Sn7C2Si5 (R3m)

Sn7C2Si5 was built from Sn7Ge2Si5 (R3m; itself made from Si by substitution) by replacing Ge by C.

How was it computed?
The geometry is from r2SCAN (VASP, 520 eV cutoff) under symmetry constraints. Values from PBEsol (VASP) and the machine-learned potential PET-OMAD-S follow a separate relaxation.

Computing times, on virtual CPUs of a shared Intel Xeon server
Method | k-points | One run
r2SCAN (VASP) | 8×8×8 | 5.8 min on 16 CPUs
PBEsol (VASP) | 8×8×8 | 4.3 min on 8 CPUs
PET-OMAD-S | n/a | under 1 s on 1 CPU
One run is the wall time to compute the 14-atom cell from scratch, at fixed geometry with those k-points, plus any analysis of its bands, orbitals and charges, which differs between methods.

A machine-learned potential finds that this structure, once disturbed, distorts and gains at least 18 meV per atom. The formation energy's elemental references include diamond-cubic C. The density of states is a broadened average over interpolated bands, and can be 20% or more from the value at the Fermi level itself.

Where are the atoms?
The crystal is trigonal (R3m). Its primitive cell in POSCAR format:
Sn7C2Si5
1.0
-4.0473 0 0
2.0237 -3.5051 0
2.0237 1.1684 23.5855
Si C Sn
5 2 7
Direct
0.4954 0.2477 0.7431
0.8486 0.9243 0.7729
0.0609 0.5304 0.5913
0.9951 0.4976 0.4927
0.7348 0.3674 0.1022
0.5715 0.7857 0.3572
0.788 0.394 0.1821
0.9218 0.9609 0.8827
0.2943 0.6472 0.9415
0.4217 0.2108 0.6326
0.634 0.817 0.451
0.221 0.1105 0.3316
0.1397 0.0699 0.2096
0.3732 0.6866 0.0598

What does the calculation predict?
Property | Method and value
Formation energy (eV/atom) | r2SCAN gives 0.467, PBEsol gives 0.458, PET-OMAD-S gives 0.433
Volume per atom (Å³) | r2SCAN gives 23.90, PBEsol gives 23.59, PET-OMAD-S gives 23.38
Bulk modulus (GPa) | PET-OMAD-S gives 67
Density of states within 0.4 eV of E_F (states/eV per atom) | r2SCAN gives 0.15, PBEsol gives 0.21

It has no band gap in r2SCAN.

What is known of its stability?
At 0 K, PET-OMAD-S finds a vibration that is very soft or unstable. In r2SCAN it is unstable against its elements.